Computed properties of WCo2Al (P4/mmm)

This crystal was derived from NbCo2Al (P4/mmm; itself made from RuAl by substitution) by replacing Nb by W.

How was it computed?
The geometry is from PBEsol (420 eV cutoff) under symmetry constraints. Values from the machine-learned potential SevenNet-0 follow a separate relaxation.

Computing times, on virtual CPUs of a shared Intel Xeon (Granite Rapids) server
Method | k-points | One run
PBEsol | 12×12×5 | 17 s on 1 CPU
r2SCAN | 12×12×5 | 14 s on 1 CPU
SevenNet-0 | n/a | under 1 s on 1 CPU
One run is the wall time to compute the 4-atom cell from scratch, at fixed geometry with those k-points, plus any analysis of its bands, orbitals and charges, which differs between methods.

The properties listed below are for a state with no moment on Co. The plasma energy is the unscreened one, from the bands' slopes on the Fermi surface, which was sampled on a fine grid of its own, and not on the k-mesh. It is not the plasmon's energy, which is shifted by transitions between bands. Among metals that have been measured, Drude fits to optical data mostly come within 10% of such values for simple and noble metals. They are up to about 40% lower for transition metals and their compounds, and lower still for strongly correlated ones. The mean over directions is a root mean square. Spin-orbit coupling can matter with W: in tests on metals with 5d elements, it lowered the plasma energy by 5% typically and 17% at most. The resistivity is only the part that phonons cause in a perfect, ordered crystal, by the Boltzmann equation with harmonic phonons and no thermal expansion. In tests, half of 39 compounds measured 1.2 to 2 times PBEsol's, in part from their defects. A third measured more, carbides often several times as much, and a few somewhat less. Spin-orbit coupling is left out, and can matter with W: in tests with Ta, W, Re, Ir and Pt, leaving it out put the resistivity 4 to 36% low. The mean over directions is the inverse of the mean conductivity, and is near a polycrystal's value.

Where are the atoms?
The crystal is tetragonal (P4/mmm). Its primitive cell in fractional coordinates:
a, b, c = 2.7, 2.7, 6.548 Å; α, β, γ = 90°, 90°, 90°
Al 0 0 0.5
Co 0.5 0.5 0.2696
Co 0.5 0.5 0.7304
W 0 0 0

What does the calculation predict?
Formation energy (eV/atom): PBEsol gives −0.324, SevenNet-0 gives −0.215
Volume per atom (Å³): PBEsol gives 11.93, SevenNet-0 gives 12.61
Resistivity from phonons at 300 K (mean over directions), in μΩ cm: PBEsol gives 9.3
Drude plasma energy (mean over directions), in eV: PBEsol gives 4.73

It has no band gap in PBEsol, and the states at the Fermi level are mainly Co d.

What is known of its stability?
At 0 K, PBEsol finds no imaginary vibration in a supercell of 128 atoms, though SevenNet-0 finds it unstable, with imaginary vibration in a supercell of 16 atoms (down to 58i cm⁻¹).